Relaxed structures: MoS3

Biaxial strain was applied to a sheet of MoS3 in its plane. Positive strain is tensile. Only the atoms relaxed in the strained cells.

A sheet of MoS3, +0.5% biaxial strain in its plane, relaxed in PBEsol (VASP):
8
Lattice="4.4705 0 0 0 7.5862 0 0 0 20.8108" pbc="T T F"
S 1.118 1.002 7.343
Mo 1.118 1.283 9.421
S 1.118 3.404 9.842
S 3.353 0.882 10.207
S 1.118 6.704 10.603
S 3.353 4.182 10.968
Mo 3.353 6.304 11.39
S 3.353 6.584 13.467

A sheet of MoS3, +1% biaxial strain in its plane, relaxed in PBEsol (VASP):
8
Lattice="4.4927 0 0 0 7.624 0 0 0 20.8108" pbc="T T F"
S 1.123 1.022 7.355
Mo 1.123 1.289 9.434
S 1.123 3.409 9.864
S 3.37 0.877 10.196
S 1.123 6.747 10.614
S 3.37 4.215 10.947
Mo 3.37 6.335 11.377
S 3.37 6.602 13.456
